C12H10Cl2ZnN2O4 (P-1)

C12H10Cl2ZnN2O4 was modelled from C12H10Cl2HgN2O4 (P-1) by replacing Hg by Zn.

Method
We optimised the atoms and lattice with plane-wave r2SCAN+D3(BJ) in our DFT code, keeping the symmetry. For comparison we relaxed it with the hybrid HSE06+D3(BJ) (our DFT code) and rVV10 (our DFT code).

Computing times, on virtual CPUs of a shared AMD EPYC server
Method | k-points | One run
r2SCAN+D3(BJ) (our DFT code) | 6×4×2 | 66 s on 1 CPU
r2SCAN+D3(BJ) (VASP) | 6×4×2 | not given
rVV10 (our DFT code) | 6×4×2 | 57 s on 1 CPU
SCAN+rVV10 (VASP) | 6×4×2 | not given
r2SCAN (our DFT code) | 6×4×2 | 44 s on 1 CPU
DD-r2SCANH (VASP) | 4×2×1 | not given
HSE06+D3(BJ) (our DFT code) | 5×3×2 | 80 s on 2 CPUs
One run is the wall time to compute the 31-atom cell from scratch, at fixed geometry with those k-points, plus any analysis of its bands, orbitals and charges, which differs between methods. One run of DD-r2SCANH (VASP) leaves out the run for its permittivity. Semilocal runs correct the energies, forces and stresses of HSE06+D3(BJ) (our DFT code) for a coarse k-mesh, and a single run's time leaves them out.

The formation energy's elemental references include diamond-cubic C. HSE06+D3(BJ) (our DFT code): In tests on layered crystals, this functional made a layer's own lattice about 1% too small, and put the layers about 3% too close. The HSE06+D3(BJ) k-mesh is coarse, which can put its gap about 0.05 eV off.

Structure
Triclinic, P-1 (No. 2), with a = 3.555 Å, b = 6.556 Å, c = 13.982 Å, α = 99.9°, β = 95.3°, γ = 93.0°
H 2i (0.395, 0.459, 0.5888), 2i (0.607, 0.322, 0.2483), 2i (0.416, 0.474, 0.0993), 2i (0.262, 0.041, 0.2921), 2i (0.885, 0.154, 0.0350)
C 2i (0.526, 0.602, 0.3457), 2i (0.525, 0.480, 0.2540), 2i (0.422, 0.564, 0.1719), 2i (0.319, 0.769, 0.1851), 2i (0.189, 0.871, 0.1036), 2i (0.336, 0.881, 0.2793)
N 2i (0.562, 0.200, 0.6420)
O 2i (0.051, 0.042, 0.1175), 2i (0.226, 0.768, 0.0162)
Cl 2i (0.011, 0.788, 0.5568)
Zn 1f (1/2, 0, 1/2)

Properties
Property | r2SCAN+D3(BJ) | HSE06+D3(BJ) | rVV10
Band gap (eV) | 2.61 | 3.65 | 2.21
Formation energy (eV/atom) | −0.466 | −0.431 | −0.480
Volume per atom (Å³) | 10.29 | 10.46 | 10.42
Bulk modulus (GPa) | n/a | n/a | 22

In r2SCAN+D3(BJ) the gap is indirect; the valence edge is mainly Cl p; the conduction edge is mainly C p. The hybrid DD-r2SCANH in the program VASP disagrees on the band gap, giving 5.28 eV.

Stability
At 0 K, rVV10 finds no imaginary vibration at the zone centre.